Relaxed structures: Cu2ZnSiS2Se2

In Cu2ZnSiS2Se2, every Cu atom was replaced by Li, Ag or Au. Each began in the structure of Cu2ZnSiS2Se2, and the atoms and the lattice relaxed within its symmetry.

Cu2ZnSiS2Se2 (C2), relaxed in vdW-DF3-opt2 (Quantum ESPRESSO):
{"group": "C2", "cell": {"a": 11.994, "b": 5.371, "c": 5.386, "beta": 116.08}, "sites": [["Cu", "4c", 0.2499, 0.4982, 0.7184], ["S", "4c", 0.1214, 0.2381, 0.3854], ["Se", "4c", 0.1293, 0.7659, 0.8656], ["Si", "2b", 0, 0.0138, 0.5], ["Zn", "2a", 0, 0.4903, 0]]}

Cu2ZnSiS2Se2 (C2), relaxed in PBEsol+U (VASP):
{"group": "C2", "cell": {"a": 11.939, "b": 5.305, "c": 5.316, "beta": 115.96}, "sites": [["Cu", "4c", 0.25, 0.4995, 0.7192], ["S", "4c", 0.1202, 0.2403, 0.3824], ["Se", "4c", 0.1279, 0.7636, 0.8665], ["Si", "2b", 0, 0.0139, 0.5], ["Zn", "2a", 0, 0.4881, 0]]}

Cu2ZnSiS2Se2 (C2), relaxed in r2SCAN+SOC (our DFT code):
{"group": "C2", "cell": {"a": 12.005, "b": 5.363, "c": 5.373, "beta": 116.03}, "sites": [["Cu", "4c", 0.2498, 0.4989, 0.719], ["S", "4c", 0.1205, 0.2369, 0.386], ["Se", "4c", 0.1277, 0.767, 0.8633], ["Si", "2b", 0, 0.0135, 0.5], ["Zn", "2a", 0, 0.4895, 0]]}

Li2ZnSiS2Se2 (C2), relaxed in PBEsol (our DFT code):
{"group": "C2", "cell": {"a": 12.603, "b": 5.328, "c": 5.3, "beta": 114.1}, "sites": [["Li", "4c", 0.2497, 0.9955, 0.2796], ["S", "4c", 0.1113, 0.2368, 0.3749], ["Se", "4c", 0.122, 0.7682, 0.8534], ["Si", "2b", 0, 0.0134, 0.5], ["Zn", "2a", 0, 0.4942, 0]]}

Li2ZnSiS2Se2 (C2), relaxed in r2SCAN (our DFT code):
{"group": "C2", "cell": {"a": 12.657, "b": 5.365, "c": 5.338, "beta": 114.25}, "sites": [["Li", "4c", 0.2497, 0.9966, 0.2773], ["S", "4c", 0.1109, 0.2351, 0.3767], ["Se", "4c", 0.1208, 0.7693, 0.8518], ["Si", "2b", 0, 0.0134, 0.5], ["Zn", "2a", 0, 0.4932, 0]]}

Li2ZnSiS2Se2 (C2), relaxed in vdW-DF3-opt2 (Quantum ESPRESSO):
{"group": "C2", "cell": {"a": 12.601, "b": 5.367, "c": 5.339, "beta": 114.38}, "sites": [["Li", "4c", 0.2497, 0.996, 0.2796], ["S", "4c", 0.1125, 0.2359, 0.3771], ["Se", "4c", 0.1234, 0.7685, 0.8547], ["Si", "2b", 0, 0.0135, 0.5], ["Zn", "2a", 0, 0.4945, 0]]}

Li2ZnSiS2Se2 (C2), relaxed in PBEsol+U (VASP):
{"group": "C2", "cell": {"a": 12.634, "b": 5.303, "c": 5.27, "beta": 113.94}, "sites": [["Li", "4c", 0.2497, 0.9964, 0.2797], ["S", "4c", 0.1101, 0.2392, 0.3715], ["Se", "4c", 0.1208, 0.7658, 0.8549], ["Si", "2b", 0, 0.0138, 0.5], ["Zn", "2a", 0, 0.4922, 0]]}

Li2ZnSiS2Se2 (C2), relaxed in r2SCAN+SOC (our DFT code):
{"group": "C2", "cell": {"a": 12.657, "b": 5.365, "c": 5.338, "beta": 114.25}, "sites": [["Li", "4c", 0.2497, 0.9966, 0.2773], ["S", "4c", 0.1109, 0.2352, 0.3767], ["Se", "4c", 0.1208, 0.7693, 0.8519], ["Si", "2b", 0, 0.0134, 0.5], ["Zn", "2a", 0, 0.4931, 0]]}

Ag2ZnSiS2Se2 (C2), relaxed in vdW-DF3-opt2 (Quantum ESPRESSO):
{"group": "C2", "cell": {"a": 13.34, "b": 5.376, "c": 5.425, "beta": 113.61}, "sites": [["Ag", "4c", 0.2498, 0.4965, 0.703], ["S", "4c", 0.1022, 0.2359, 0.3651], ["Se", "4c", 0.1163, 0.7671, 0.8497], ["Si", "2b", 0, 0.0103, 0.5], ["Zn", "2a", 0, 0.4994, 0]]}

Ag2ZnSiS2Se2 (C2), relaxed in PBEsol+U (VASP):
{"group": "C2", "cell": {"a": 13.138, "b": 5.33, "c": 5.369, "beta": 113.91}, "sites": [["Ag", "4c", 0.2498, 0.4998, 0.7051], ["S", "4c", 0.1027, 0.2385, 0.3646], ["Se", "4c", 0.1158, 0.7639, 0.8532], ["Si", "2b", 0, 0.0101, 0.5], ["Zn", "2a", 0, 0.4942, 0]]}

Ag2ZnSiS2Se2 (C2), relaxed in r2SCAN+SOC (our DFT code):
{"group": "C2", "cell": {"a": 13.382, "b": 5.376, "c": 5.407, "beta": 113.5}, "sites": [["Ag", "4c", 0.2499, 0.4979, 0.7046], ["S", "4c", 0.1012, 0.2349, 0.3663], ["Se", "4c", 0.1141, 0.7679, 0.847], ["Si", "2b", 0, 0.0104, 0.5], ["Zn", "2a", 0, 0.497, 0]]}

Au2ZnSiS2Se2 (C2), relaxed in PBEsol (our DFT code):
{"group": "C2", "cell": {"a": 13.055, "b": 5.044, "c": 5.612, "beta": 110.55}, "sites": [["Au", "4c", 0.2266, 0.5216, 0.6088], ["S", "4c", 0.0994, 0.2146, 0.3349], ["Se", "4c", 0.1203, 0.7767, 0.8508], ["Si", "2b", 0, 0.9806, 0.5], ["Zn", "2a", 0, 0.5025, 0]]}

Au2ZnSiS2Se2 (C2), relaxed in r2SCAN (our DFT code):
{"group": "C2", "cell": {"a": 13.19, "b": 5.12, "c": 5.638, "beta": 110.26}, "sites": [["Au", "4c", 0.2289, 0.5206, 0.6034], ["S", "4c", 0.098, 0.2163, 0.337], ["Se", "4c", 0.117, 0.7742, 0.8419], ["Si", "2b", 0, 0.9833, 0.5], ["Zn", "2a", 0, 0.5032, 0]]}

Au2ZnSiS2Se2 (C2), relaxed in vdW-DF3-opt2 (Quantum ESPRESSO):
{"group": "C2", "cell": {"a": 13.203, "b": 5.073, "c": 5.648, "beta": 110.55}, "sites": [["Au", "4c", 0.2268, 0.5181, 0.6103], ["S", "4c", 0.098, 0.2131, 0.3325], ["Se", "4c", 0.1207, 0.7787, 0.851], ["Si", "2b", 0, 0.9818, 0.5], ["Zn", "2a", 0, 0.5072, 0]]}

Au2ZnSiS2Se2 (C2), relaxed in PBEsol+U (VASP):
{"group": "C2", "cell": {"a": 13.054, "b": 5.034, "c": 5.573, "beta": 110.88}, "sites": [["Au", "4c", 0.2276, 0.5237, 0.612], ["S", "4c", 0.0986, 0.2175, 0.3348], ["Se", "4c", 0.1197, 0.7732, 0.8546], ["Si", "2b", 0, 0.9806, 0.5], ["Zn", "2a", 0, 0.4991, 0]]}

Au2ZnSiS2Se2 (C2), relaxed in r2SCAN+SOC (our DFT code):
{"group": "C2", "cell": {"a": 13.155, "b": 5.095, "c": 5.658, "beta": 110.01}, "sites": [["Au", "4c", 0.2278, 0.5215, 0.5997], ["S", "4c", 0.0984, 0.2156, 0.3355], ["Se", "4c", 0.1172, 0.7743, 0.8407], ["Si", "2b", 0, 0.9827, 0.5], ["Zn", "2a", 0, 0.5031, 0]]}
